Relaxed structures: La2O3

In La2O3, every O atom was replaced by S or Se. Each began in the structure of La2O3, and the atoms and the lattice relaxed within its symmetry.

La2O3 (R-3c), relaxed in rMS-RPBEl (VASP):
{"group": "R-3c", "cell": {"a": 6.252, "c": 15.811}, "sites": [["La", "12c", 0, 0, 0.1382], ["O", "18e", 0, 0.287, 0.75]]}

La2S3 (R-3c), relaxed in rMS-RPBEl (VASP):
{"group": "R-3c", "cell": {"a": 7.382, "c": 19.183}, "sites": [["La", "12c", 0, 0, 0.145], ["S", "18e", 0, 0.2916, 0.75]]}

La2Se3 (R-3c), relaxed in rMS-RPBEl (VASP):
{"group": "R-3c", "cell": {"a": 7.673, "c": 20.082}, "sites": [["La", "12c", 0, 0, 0.1468], ["Se", "18e", 0, 0.2939, 0.75]]}
